Computed properties of Zn2VSe4 (I-4)

This crystal was derived from Zn2SnSe4 (I-4) by replacing Sn by V.

How was it computed?
r2SCAN: meta-GGA DFT (VASP), gave the structure
PBEsol: plane-wave DFT (VASP), relaxed for itself
MACE-MPA-0: machine-learned potential, relaxed for itself

Computing times, on virtual CPUs of a shared Intel Xeon server
Method | k-points | One run
r2SCAN (VASP) | 9×9×9 | not given
r2SCAN (GPAW) | 9×9×9 | 18 min on 8 CPUs
PBEsol (VASP) | 9×9×9 | not given
OFR2 (VASP) | 9×9×9 | not given
HSE06 (VASP) | 5×5×5 | not given
MACE-MPA-0 | n/a | under 1 s on 1 CPU
One run is the wall time to compute the 7-atom cell from scratch, at fixed geometry with those k-points, plus any analysis of its bands, orbitals and charges, which differs between methods.

r2SCAN tends to overstate a metal's moments. The density of states is a broadened average over interpolated bands, and can be 20% or more from the value at the Fermi level itself. Bulk Zn2VSe4 was computed with parallel spins. At its relaxed geometry under PBEsol, the lower of two antiparallel starts ends about 20 meV per magnetic atom higher, and no other order was tried.

What does the calculation predict?
Property | r2SCAN | PBEsol | MACE-MPA-0
Formation energy (eV/atom) | −0.693 | −0.480 | −0.556
Spin moment per atom (μB) | 0.14 | 0.14 | n/a
Volume per atom (Å³) | 24.27 | 23.18 | 25.34
Bulk modulus (GPa) | n/a | n/a | 30
Density of states at E_F (states/eV per atom) | 0.32 | 0.41 | n/a

It has no band gap in r2SCAN, and the states at the Fermi level are mainly V d.

What is known of its stability?
At 0 K, MACE-MPA-0 finds no imaginary vibration in a supercell of 56 atoms.

Where are the atoms?
The crystal is tetragonal (I-4). Its primitive cell in POSCAR format:
Zn2VSe4
1.0
-2.7879 2.7879 5.4645
2.7879 -2.7879 5.4645
2.7879 2.7879 -5.4645
Zn Se V
2 4 1
Direct
0 0 0
0.25 0.75 0.5
0.6249 0.1417 0.019
0.8583 0.8774 0.4832
0.1226 0.6059 0.981
0.3941 0.3751 0.5168
0.5 0.5 0